Relaxed structures: RbZn2BO3F2

In RbZn2BO3F2, every F atom was replaced by H, Cl or Br. Each began in the structure of RbZn2BO3F2, and the atoms and the lattice relaxed within its symmetry.

RbZn2BO3F2 (R32), relaxed in r2SCAN (VASP):
{"group": "R32", "cell": {"a": 4.945, "c": 20.478}, "sites": [["B", "3b", 0, 0, 0.5], ["F", "6c", 0, 0, 0.2946], ["O", "9e", 0, 0.7222, 0.5], ["Rb", "3a", 0, 0, 0], ["Zn", "6c", 0, 0, 0.2032]]}

RbZn2BO3F2 (R32), relaxed in SCAN (VASP):
{"group": "R32", "cell": {"a": 4.937, "c": 20.225}, "sites": [["B", "3b", 0, 0, 0.5], ["F", "6c", 0, 0, 0.2955], ["O", "9e", 0, 0.7224, 0.5], ["Rb", "3a", 0, 0, 0], ["Zn", "6c", 0, 0, 0.2032]]}

RbZn2BO3F2 (R32), relaxed in AM05 (SIESTA):
{"group": "R32", "cell": {"a": 4.935, "c": 21.98}, "sites": [["B", "3b", 0, 0, 0.5], ["F", "6c", 0, 0, 0.2877], ["O", "9e", 0, 0.7196, 0.5], ["Rb", "3a", 0, 0, 0], ["Zn", "6c", 0, 0, 0.202]]}

RbZn2BO3H2 (R32), relaxed in PBE (VASP):
{"group": "R32", "cell": {"a": 4.989, "c": 19.519}, "sites": [["B", "3b", 0, 0, 0.5], ["H", "6c", 0, 0, 0.2928], ["O", "9e", 0, 0.7218, 0.5], ["Rb", "3a", 0, 0, 0], ["Zn", "6c", 0, 0, 0.2114]]}

RbZn2BO3H2 (R32), relaxed in SCAN (VASP):
{"group": "R32", "cell": {"a": 4.933, "c": 17.771}, "sites": [["B", "3b", 0, 0, 0.5], ["H", "6c", 0, 0, 0.3029], ["O", "9e", 0, 0.7206, 0.5], ["Rb", "3a", 0, 0, 0], ["Zn", "6c", 0, 0, 0.2149]]}

RbZn2BO3H2 (R32), relaxed in AM05 (SIESTA):
{"group": "R32", "cell": {"a": 4.949, "c": 18.874}, "sites": [["B", "3b", 0, 0, 0.5], ["H", "6c", 0, 0, 0.2961], ["O", "9e", 0, 0.7188, 0.5], ["Rb", "3a", 0, 0, 0], ["Zn", "6c", 0, 0, 0.2126]]}

RbZn2BO3Cl2 (R32), relaxed in PBE (VASP):
{"group": "R32", "cell": {"a": 5.035, "c": 27.73}, "sites": [["B", "3b", 0, 0, 0.5], ["Cl", "6c", 0, 0, 0.2751], ["O", "9e", 0, 0.7248, 0.5], ["Rb", "3a", 0, 0, 0], ["Zn", "6c", 0, 0, 0.1929]]}

RbZn2BO3Cl2 (R32), relaxed in SCAN (VASP):
{"group": "R32", "cell": {"a": 4.97, "c": 27.129}, "sites": [["B", "3b", 0, 0, 0.5], ["Cl", "6c", 0, 0, 0.2757], ["O", "9e", 0, 0.7236, 0.5], ["Rb", "3a", 0, 0, 0], ["Zn", "6c", 0, 0, 0.1928]]}

RbZn2BO3Cl2 (R32), relaxed in AM05 (SIESTA):
{"group": "R32", "cell": {"a": 5.001, "c": 27.244}, "sites": [["B", "3b", 0, 0, 0.5], ["Cl", "6c", 0, 0, 0.2762], ["O", "9e", 0, 0.7223, 0.5], ["Rb", "3a", 0, 0, 0], ["Zn", "6c", 0, 0, 0.1928]]}

RbZn2BO3Br2 (R32), relaxed in PBE (VASP):
{"group": "R32", "cell": {"a": 5.053, "c": 29.767}, "sites": [["B", "3b", 0, 0, 0.5], ["Br", "6c", 0, 0, 0.272], ["O", "9e", 0, 0.7255, 0.5], ["Rb", "3a", 0, 0, 0], ["Zn", "6c", 0, 0, 0.1905]]}

RbZn2BO3Br2 (R32), relaxed in SCAN (VASP):
{"group": "R32", "cell": {"a": 4.987, "c": 29.108}, "sites": [["B", "3b", 0, 0, 0.5], ["Br", "6c", 0, 0, 0.2723], ["O", "9e", 0, 0.7245, 0.5], ["Rb", "3a", 0, 0, 0], ["Zn", "6c", 0, 0, 0.1901]]}

RbZn2BO3Br2 (R32), relaxed in AM05 (SIESTA):
{"group": "R32", "cell": {"a": 5.018, "c": 29.251}, "sites": [["B", "3b", 0, 0, 0.5], ["Br", "6c", 0, 0, 0.2731], ["O", "9e", 0, 0.723, 0.5], ["Rb", "3a", 0, 0, 0], ["Zn", "6c", 0, 0, 0.1904]]}

RbZn2BO3H2 (R32), held on the lattice of RbZn2BO3F2, relaxed in r2SCAN (VASP):
{"group": "R32", "cell": {"a": 4.944, "c": 20.504}, "sites": [["B", "3b", 0, 0, 0.5], ["H", "6c", 0, 0, 0.286], ["O", "9e", 0, 0.7208, 0.5], ["Rb", "3a", 0, 0, 0], ["Zn", "6c", 0, 0, 0.2086]]}

RbZn2BO3H2 (R32), held on the lattice of RbZn2BO3F2, relaxed in PBE (VASP) (doubtful: it relaxed to a cell whose proportions differ from the given one's by over 8%):
{"group": "R32", "cell": {"a": 4.986, "c": 22.398}, "sites": [["B", "3b", 0, 0, 0.5], ["H", "6c", 0, 0, 0.2781], ["O", "9e", 0, 0.7216, 0.5], ["Rb", "3a", 0, 0, 0], ["Zn", "6c", 0, 0, 0.206]]}

RbZn2BO3H2 (R32), held on the lattice of RbZn2BO3F2, relaxed in SCAN (VASP):
{"group": "R32", "cell": {"a": 4.937, "c": 20.227}, "sites": [["B", "3b", 0, 0, 0.5], ["H", "6c", 0, 0, 0.287], ["O", "9e", 0, 0.7209, 0.5], ["Rb", "3a", 0, 0, 0], ["Zn", "6c", 0, 0, 0.2088]]}

RbZn2BO3H2 (R32), held on the lattice of RbZn2BO3F2, relaxed in AM05 (SIESTA):
{"group": "R32", "cell": {"a": 4.935, "c": 21.992}, "sites": [["B", "3b", 0, 0, 0.5], ["H", "6c", 0, 0, 0.2796], ["O", "9e", 0, 0.7181, 0.5], ["Rb", "3a", 0, 0, 0], ["Zn", "6c", 0, 0, 0.2067]]}
